Crystal record: PbCa2CuSi2O8 (P-3m1)

PbCa2CuSi2O8 was modelled from BaCa2MgSi2O8 (P-3m1) by replacing Mg by Cu, then replacing Ba by Pb.

Method
r2SCAN: meta-GGA DFT (VASP), gave the structure
PBEsol: plane-wave DFT (VASP), relaxed for itself
LDA+U: plane-wave DFT (GPAW; U = 5.0 eV on Cu 3d), relaxed for itself

Computing times, on virtual CPUs of a shared Intel Xeon server
Method | k-points | One run
r2SCAN (VASP) | 7×7×5 | not given
PBEsol (VASP) | 7×7×5 | not given
LDA+U (GPAW) | 7×7×5 | 5.8 min on 8 CPUs
MVS (VASP) | 7×7×5 | not given
revTPSS (VASP) | 7×7×5 | not given
HSE06 (VASP) | 4×4×3 | not given
PBEsol+DMFT (w2dynamics) | 8×8×6 | not given
One run is the wall time to compute the 14-atom cell from scratch, at fixed geometry with those k-points, plus any analysis of its bands, orbitals and charges, which differs between methods. DMFT's k-points and times are for primitive cells, which can have fewer atoms, and one run covers its bands and all the iterations of its loop.

A machine-learned potential finds that this structure, once disturbed, distorts and gains at least 86 meV per atom. r2SCAN often misses the gap of magnetic compounds like this one. Optical values are for the mean permittivity over polarisations, from direct transitions, broadened by 0.1 eV or more, and lack excitons, local fields and phonons. They have a k-mesh of their own (10×10×8), which can leave them a few per cent off. In tests on transparent crystals, the index at 589 nm was typically 11% too high in PBEsol and 6% too high in r2SCAN. Where d or f shells are partly filled, semilocal DFT can put their empty levels several eV too low, or make an insulator a metal, and the spectrum is then far off. The spins were started parallel, and another order may lie lower.

Properties
Property | Method and value
Formation energy (eV/atom) | r2SCAN gives −2.534, PBEsol gives −2.357
Spin moment per atom (μB) | r2SCAN gives 0.07, PBEsol gives 0.07, LDA+U gives 0.07
Volume per atom (Å³) | r2SCAN gives 12.14, PBEsol gives 12.03, LDA+U gives 11.62
Reflectance at 589 nm (%) | r2SCAN gives 11.9, PBEsol gives 13.2
Refractive index at 589 nm | r2SCAN gives 2.04, PBEsol gives 2.13

It has no band gap in r2SCAN, and the states at the Fermi level are mainly Cu d. Dynamical mean-field theory (PBEsol+DMFT in w2dynamics; U = 9.4 eV and J = 0.98 eV on Cu d; a static U of 8 eV on O p) describes the paramagnet at 600 K. Such results depend on U and J, and a gap is typically 0.6 eV off. The paramagnet is an insulator, whose states are 39% Cu d just below the gap and 91% just above. It has a gap of about 4.8 eV and unscreened d moments of up to 0.9 μB.

Stability
At 0 K, the machine-learned potential MACE-MPA-0 finds it unstable, with imaginary vibration at the zone centre (down to 161i cm⁻¹).

Structure
data_PbCa2CuSi2O8
_symmetry_space_group_name_H-M 'P-3m1'
_symmetry_Int_Tables_number 164
_cell_length_a 5.401
_cell_length_b 5.401
_cell_length_c 6.727
_cell_angle_alpha 90
_cell_angle_beta 90
_cell_angle_gamma 120
loop_
_atom_site_label
_atom_site_fract_x
_atom_site_fract_y
_atom_site_fract_z
O1 0.3333 0.6667 0.0231
O2 0.3479 0.174 0.3154
Cu1 0 0 0.5
Si1 0.6667 0.3333 0.2142
Ca1 0.3333 0.6667 0.3484
Pb1 0 0 0